Computed properties of K3NaTe2 (P-4m2)

This crystal was derived from K2Te (Fm-3m) by replacing 25% of the K by Na in an ordered pattern.

Structure relaxed by PBE in the program Quantum ESPRESSO. Also run on that structure: the hybrid HSEsol (VASP). Relaxed separately: SCAN (VASP) and LDA (GPAW).

Computing times, on virtual CPUs of a shared server
Method | k-points | One run
PBE (Quantum ESPRESSO) | 5×5×3 | 5.2 min on 1 CPU
LDA (GPAW) | 5×5×3 | not given
SCAN (VASP) | 5×5×3 | not given
HSEsol (VASP) | 3×3×2 | not given
One run is the wall time to compute the 6-atom cell from scratch, at fixed geometry with those k-points, plus any analysis of its bands, orbitals and charges, which differs between methods.

Spin-orbit coupling is left out of the properties listed below, though the crystal holds Te.

Tetragonal, P-4m2 (No. 115), with a = 5.667 Å, c = 8.007 Å
Na 1c (1/2, 1/2, 1/2)
K 1a (0, 0, 0), 1b (1/2, 1/2, 0), 1d (0, 0, 1/2)
Te 2g (0, 1/2, 0.262)

Property | Method and value
Band gap (eV) | PBE gives 2.05, HSEsol gives 2.73, SCAN gives 2.47, LDA gives 2.06
Formation energy (eV/atom) | PBE gives −0.981, SCAN gives −1.121, LDA gives −0.984
Volume per atom (Å³) | PBE gives 42.85, SCAN gives 42.05, LDA gives 38.71
Mean static permittivity | PBE gives 7.7
Bulk modulus (GPa) | PBE gives 15
Harmonic-mean electron mass (m_e) | PBE gives 0.281, SCAN gives 0.293, LDA gives 0.263
Mean electronic permittivity | PBE gives 3.69
Shear modulus (GPa) | PBE gives 6
Debye temperature from elasticity (K) | PBE gives 147

In PBE the gap is nearly direct in this ordered cell; the valence edge is mainly Te p; the conduction edge is mainly K s, Na s and Te s. In VASP, PBE gives a mean static permittivity of 9.4.

At 0 K, PBE finds no imaginary vibration at the zone centre. Its PBE energy of mixing from K2Te and Na2Te in the Fm-3m structure is +26 meV/atom.